Relaxed structures: Mn3Fe2Pd2Ni3

The amount of Zn in Mn3Fe2Pd2Ni3 was varied, by putting it in place of one Mn atom (site 2 of 3) in cells of 40 and 20 atoms. In each cell the atoms and the lattice relaxed.

Zn substituting for Mn (site 2 of 3) in Mn3Fe2Pd2Ni3 (P4mm), 8.33% Zn, spin-polarized, relaxed in PBEsol:
{"group": "I4mm", "cell": {"a": 5.401, "c": 33.835}, "sites": [["Fe", "2a", 0, 0, 0.1913], ["Fe", "2a", 0, 0, 0.2994], ["Fe", "2a", 0, 0, 0.6908], ["Fe", "2a", 0, 0, 0.7993], ["Fe", "4b", 0, 0.5, 0.1913], ["Fe", "4b", 0, 0.5, 0.2994], ["Mn", "2a", 0, 0, 0.0033], ["Mn", "2a", 0, 0, 0.4086], ["Mn", "2a", 0, 0, 0.5039], ["Mn", "2a", 0, 0, 0.5976], ["Mn", "2a", 0, 0, 0.9088], ["Mn", "4b", 0, 0.5, 0.0034], ["Mn", "4b", 0, 0.5, 0.0974], ["Mn", "4b", 0, 0.5, 0.4086], ["Ni", "8c", 0.249, 0.249, 0.5504], ["Ni", "8c", 0.2492, 0.2492, 0.6445], ["Ni", "8c", 0.2499, 0.2499, 0.4565], ["Pd", "8c", 0.25, 0.25, 0.7453], ["Pd", "8c", 0.25, 0.25, 0.8532], ["Zn", "2a", 0, 0, 0.0974]]}

Zn substituting for Mn (site 2 of 3) in Mn3Fe2Pd2Ni3 (P4mm), 16.7% Zn, spin-polarized, relaxed in PBEsol:
20
Lattice="-2.6865 2.6865 0 -2.6865 -2.6865 0 2.6865 0 17.036" pbc="T T T"
Mn -2.686 0 0.115
Mn 0 0 0.123
Ni -1.343 -1.343 1.706
Ni -1.343 1.343 1.706
Mn -2.686 0 3.318
Zn 0 0 3.319
Ni -1.343 -1.343 4.934
Ni -1.343 1.343 4.934
Fe -2.686 0 6.527
Fe 0 0 6.509
Pd -1.343 -1.343 8.361
Pd -1.343 1.343 8.361
Fe -2.686 0 10.2
Fe 0 0 10.2
Pd -1.343 -1.343 12.034
Pd -1.343 1.343 12.034
Mn -2.686 0 13.925
Mn 0 0 13.918
Ni -1.343 -1.343 15.549
Ni -1.343 1.343 15.549
